Crystal record: Y2Si3O9 (P63/mcm)

This crystal was derived from La2Si3O9 (P63/m) by replacing La by Y.

How was it computed?
LDA: plane-wave DFT (VASP), gave the structure
HSE06@PBE: hybrid DFT (GPAW), at the LDA geometry
MACE-MPA-0: machine-learned potential, relaxed for itself

Computing times, on virtual CPUs of a shared server
Method | k-points | One run
LDA (VASP) | 4×4×2 | not given
HSE06@PBE (GPAW) | 2×2×1 | 2.6 min on 6 CPUs
MACE-MPA-0 | n/a | 1.2 s on 1 CPU
One run is the wall time to compute the 28-atom cell from scratch, at fixed geometry with those k-points, plus any analysis of its bands, orbitals and charges, which differs between methods.

Where are the atoms?
data_Y2Si3O9
_symmetry_space_group_name_H-M 'P63/mcm'
_symmetry_Int_Tables_number 193
_cell_length_a 6.419
_cell_length_b 6.419
_cell_length_c 10.164
_cell_angle_alpha 90
_cell_angle_beta 90
_cell_angle_gamma 120
loop_
_atom_site_label
_atom_site_fract_x
_atom_site_fract_y
_atom_site_fract_z
O1 0 0.2345 0.75
O2 0 0.4023 0.1149
Si1 0 0.2675 0.25
Y1 0.3333 0.6667 0

Y has 6 O at 2.28 Å; Si has 4 O at 1.62 Å.

What does the calculation predict?
Property | Method and value
Band gap (eV) | LDA gives 4.58, HSE06@PBE gives 6.56
Formation energy (eV/atom) | LDA gives −3.477, MACE-MPA-0 gives −3.258
Volume per atom (Å³) | LDA gives 12.95, MACE-MPA-0 gives 13.67
Bulk modulus (GPa) | MACE-MPA-0 gives 123
Harmonic-mean electron mass (m_e) | LDA gives 0.541

In LDA the gap is indirect; the valence edge is mainly O p; the conduction edge is mainly O s and Y d.

What is known of its stability?
At 0 K, MACE-MPA-0 finds no imaginary vibration at the zone centre.